Relaxed structures: K2PdS2

In K2PdS2, every K atom was replaced by Na or Rb. Each began in the structure of K2PdS2, and the atoms and the lattice relaxed within its symmetry.

Na2PdS2 (Immm), relaxed in PBEsol:
{"group": "Immm", "cell": {"a": 3.501, "b": 6.619, "c": 8.415}, "sites": [["Na", "4i", 0, 0, 0.3022], ["Pd", "2b", 0, 0.5, 0.5], ["S", "4g", 0, 0.2352, 0]]}

Na2PdS2 (Immm), relaxed in r2SCAN+D3(BJ):
{"group": "Immm", "cell": {"a": 3.497, "b": 6.648, "c": 8.218}, "sites": [["Na", "4i", 0, 0, 0.3035], ["Pd", "2b", 0, 0.5, 0.5], ["S", "4g", 0, 0.2377, 0]]}

Rb2PdS2 (Immm), relaxed in PBEsol:
{"group": "Immm", "cell": {"a": 3.638, "b": 7.209, "c": 9.762}, "sites": [["Pd", "2b", 0, 0.5, 0.5], ["Rb", "4i", 0, 0, 0.3099], ["S", "4g", 0, 0.2094, 0]]}

Rb2PdS2 (Immm), relaxed in r2SCAN+D3(BJ):
{"group": "Immm", "cell": {"a": 3.636, "b": 7.293, "c": 9.743}, "sites": [["Pd", "2b", 0, 0.5, 0.5], ["Rb", "4i", 0, 0, 0.3095], ["S", "4g", 0, 0.2112, 0]]}

Rb2PdS2 (Immm), held on the lattice of K2PdS2, relaxed in r2SCAN:
{"group": "Immm", "cell": {"a": 3.615, "b": 7.143, "c": 9.364}, "sites": [["Pd", "2b", 0, 0.5, 0.5], ["Rb", "4i", 0, 0, 0.3105], ["S", "4g", 0, 0.2142, 0]]}

Rb2PdS2 (Immm), held on the lattice of K2PdS2, relaxed in PBEsol:
{"group": "Immm", "cell": {"a": 3.6, "b": 7.009, "c": 9.334}, "sites": [["Pd", "2b", 0, 0.5, 0.5], ["Rb", "4i", 0, 0, 0.3104], ["S", "4g", 0, 0.2144, 0]]}

Rb2PdS2 (Immm), held on the lattice of K2PdS2, relaxed in r2SCAN+D3(BJ):
{"group": "Immm", "cell": {"a": 3.598, "b": 7.07, "c": 9.246}, "sites": [["Pd", "2b", 0, 0.5, 0.5], ["Rb", "4i", 0, 0, 0.3105], ["S", "4g", 0, 0.216, 0]]}
